Relaxed structures: ZrSiC2

In ZrSiC2, every Zr atom was replaced by Ti, Hf or Ta. Each began in the structure of ZrSiC2, and the atoms and the lattice relaxed within its symmetry.

HfSiC2 (P63mc), relaxed in PBEsol (GPAW):
{"group": "P6_3mc", "cell": {"a": 3.287, "c": 11.137}, "sites": [["C", "2a", 0, 0, 0.0163], ["C", "2b", "1/3", "2/3", 0.2375], ["Hf", "2b", "1/3", "2/3", 0.4357], ["Si", "2a", 0, 0, 0.1865]]}
